Monoclinic CsRbHOBr from first principles

This crystal was derived from CsRbHOCl (P1) by replacing Cl by Br.

Our DFT code relaxed the cell in PBEsol, with our DFT code's soft PAW datasets, plane waves to 420 eV, Gaussian smearing of 0.02 eV. That geometry also served for the hybrid HSE06 (VASP). A copy was also relaxed with the machine-learned potential SevenNet-l3i5 and r2SCAN (our DFT code).

Computing times, on virtual CPUs of a shared AMD EPYC server
Method | k-points | One run
PBEsol (our DFT code) | 6×6×4 | 58 s on 1 CPU
r2SCAN (our DFT code) | 6×6×4 | 39 s on 1 CPU
SCAN0 (VASP) | 3×3×2 | not given
HSE06 (VASP) | 3×3×2 | not given
HSE06+BSE (VASP) | 7×7×5 | not given
SevenNet-l3i5 | n/a | under 1 s on 1 CPU
One run is the wall time to compute the 5-atom cell from scratch, at fixed geometry with those k-points, plus any analysis of its bands, orbitals and charges, which differs between methods. The time of a method with +BSE in its name includes its semilocal bands and screening, but not the run whose gap it borrows.

The formation energy's elemental references include the Br2 molecule.

Monoclinic, Cm (No. 8), with a = 13.963 Å, b = 4.412 Å, c = 4.556 Å, β = 94.4°
H 2a (0.3935, 0, 0.470)
O 2a (0.4628, 0, 0.517)
Br 2a (0.2233, 0, 0.079)
Rb 2a (0.6465, 0, 0.559)
Cs 2a (0.9373, 0, 0.005)

Cs has 4 H at 3.15 to 3.31 and 4 O at 3.17 to 3.21 Å.

Property | PBEsol | HSE06 | SevenNet-l3i5 | r2SCAN
Band gap (eV) | 3.06 | 4.67 | n/a | 3.65
Formation energy (eV/atom) | −1.541 | n/a | −1.504 | −1.662
Volume per atom (Å³) | 27.99 | n/a | 31.19 | 29.22
Mean static permittivity | 9.6 | n/a | n/a | 8.0
Bulk modulus (GPa) | 14 | n/a | 10 | 14
Harmonic-mean electron mass (m_e) | 0.381 | n/a | n/a | 0.407
Long-wavelength refractive index | 1.63 | n/a | n/a | 1.56
Shear modulus (GPa) | 6 | n/a | 4 | 5
Debye temperature from elasticity (K) | 138 | n/a | 119 | 123

In PBEsol the gap is indirect; the valence edge is mainly O p; the conduction edge is mainly Rb s and Cs s. Local-orbital optB88-vdW in the program SIESTA has no result, as it relaxes the parent to another structure. Local-orbital LDA in the program CP2K has no result, as it relaxes the parent to another structure. Excitons were added by the Bethe-Salpeter equation (HSE06+BSE, in VASP), on PBEsol bands moved rigidly to the gap of HSE06. In tests, such excitons' binding energies lay up to 35% above those of published calculations. The ions are held still. In a polar crystal their screening weakens the real binding, at times severalfold if it is well under 1 eV. The equation's k-mesh and limited bands can put its refractive index 5% off, or 10% near the absorption edge. HSE06's gap is often 1 to 3 eV too narrow in a wide-gap crystal, and about 1 eV in a thin film, which puts the excitons too low by as much, and an index up to 15% too high. In HSE06+BSE, the lowest direct exciton's binding energy is 0.84 eV, the lowest bright exciton's energy is 3.88 eV and the mean refractive index at 589 nm is 1.75. The binding energy counts from the smallest direct gap, and that exciton is bright.

At 0 K, PBEsol finds no imaginary vibration at the zone centre.